Relaxed structures: W3MoO12

A uniaxial stress strained W3MoO12 along [001]. Positive strain is tensile. The atoms and the rest of the lattice relaxed, so that the only stress is the imposed one.

W3MoO12 (I4mm), -0.8% uniaxial strain along [001], relaxed in r2SCAN (VASP):
{"group": "I4mm", "cell": {"a": 7.521, "c": 7.9}, "sites": [["Mo", "2a", 0, 0, 0.2148], ["O", "2a", 0, 0, 0.4949], ["O", "2a", 0, 0, 0.9966], ["O", "4b", 0, 0.5, 0.0056], ["O", "8d", 0, 0.2494, 0.2492], ["O", "8d", 0, 0.2498, 0.751], ["W", "2a", 0, 0, 0.7155], ["W", "4b", 0, 0.5, 0.283]]}

W3MoO12 (I4mm), -0.8% uniaxial strain along [001], relaxed in PBEsol (VASP):
{"group": "I4mm", "cell": {"a": 7.535, "c": 7.814}, "sites": [["Mo", "2a", 0, 0, 0.2178], ["O", "2a", 0, 0, 0.4938], ["O", "2a", 0, 0, 0.9955], ["O", "4b", 0, 0.5, 0.0067], ["O", "8d", 0, 0.2492, 0.2494], ["O", "8d", 0, 0.2498, 0.751], ["W", "2a", 0, 0, 0.7185], ["W", "4b", 0, 0.5, 0.2797]]}

W3MoO12 (I4mm), +0.8% uniaxial strain along [001], relaxed in r2SCAN (VASP):
{"group": "I4mm", "cell": {"a": 7.501, "c": 8.027}, "sites": [["Mo", "2a", 0, 0, 0.2124], ["O", "2a", 0, 0, 0.4964], ["O", "2a", 0, 0, 0.9983], ["O", "4b", 0, 0.5, 0.004], ["O", "8d", 0, 0.2494, 0.2492], ["O", "8d", 0, 0.2498, 0.7509], ["W", "2a", 0, 0, 0.7129], ["W", "4b", 0, 0.5, 0.2858]]}

W3MoO12 (I4mm), +0.8% uniaxial strain along [001], relaxed in PBEsol (VASP):
{"group": "I4mm", "cell": {"a": 7.514, "c": 7.94}, "sites": [["Mo", "2a", 0, 0, 0.2148], ["O", "2a", 0, 0, 0.495], ["O", "2a", 0, 0, 0.9969], ["O", "4b", 0, 0.5, 0.0054], ["O", "8d", 0, 0.2493, 0.2493], ["O", "8d", 0, 0.2498, 0.7509], ["W", "2a", 0, 0, 0.7155], ["W", "4b", 0, 0.5, 0.283]]}

W3MoO12 (I4mm), +1.6% uniaxial strain along [001], relaxed in r2SCAN (VASP):
{"group": "I4mm", "cell": {"a": 7.492, "c": 8.091}, "sites": [["Mo", "2a", 0, 0, 0.2114], ["O", "2a", 0, 0, 0.4972], ["O", "2a", 0, 0, 0.9992], ["O", "4b", 0, 0.5, 0.0031], ["O", "8d", 0, 0.2495, 0.2492], ["O", "8d", 0, 0.2498, 0.7508], ["W", "2a", 0, 0, 0.7118], ["W", "4b", 0, 0.5, 0.287]]}

W3MoO12 (I4mm), +1.6% uniaxial strain along [001], relaxed in PBEsol (VASP):
{"group": "I4mm", "cell": {"a": 7.505, "c": 8.003}, "sites": [["Mo", "2a", 0, 0, 0.2136], ["O", "2a", 0, 0, 0.4958], ["O", "2a", 0, 0, 0.9977], ["O", "4b", 0, 0.5, 0.0047], ["O", "8d", 0, 0.2493, 0.2492], ["O", "8d", 0, 0.2498, 0.7509], ["W", "2a", 0, 0, 0.7142], ["W", "4b", 0, 0.5, 0.2844]]}

W3MoO12 (I4mm), +1.6% uniaxial strain along [001], other dimensions held, relaxed in r2SCAN (VASP):
{"group": "I4mm", "cell": {"a": 7.511, "c": 8.091}, "sites": [["Mo", "2a", 0, 0, 0.2121], ["O", "2a", 0, 0, 0.4978], ["O", "2a", 0, 0, 0.9999], ["O", "4b", 0, 0.5, 0.0025], ["O", "8d", 0, 0.2495, 0.2492], ["O", "8d", 0, 0.2498, 0.7509], ["W", "2a", 0, 0, 0.7125], ["W", "4b", 0, 0.5, 0.2863]]}

W3MoO12 (I4mm), +1.6% uniaxial strain along [001], other dimensions held, relaxed in PBEsol (VASP):
{"group": "I4mm", "cell": {"a": 7.524, "c": 8.003}, "sites": [["Mo", "2a", 0, 0, 0.2144], ["O", "2a", 0, 0, 0.4965], ["O", "2a", 0, 0, 0.9984], ["O", "4b", 0, 0.5, 0.004], ["O", "8d", 0, 0.2493, 0.2492], ["O", "8d", 0, 0.2498, 0.7509], ["W", "2a", 0, 0, 0.715], ["W", "4b", 0, 0.5, 0.2836]]}
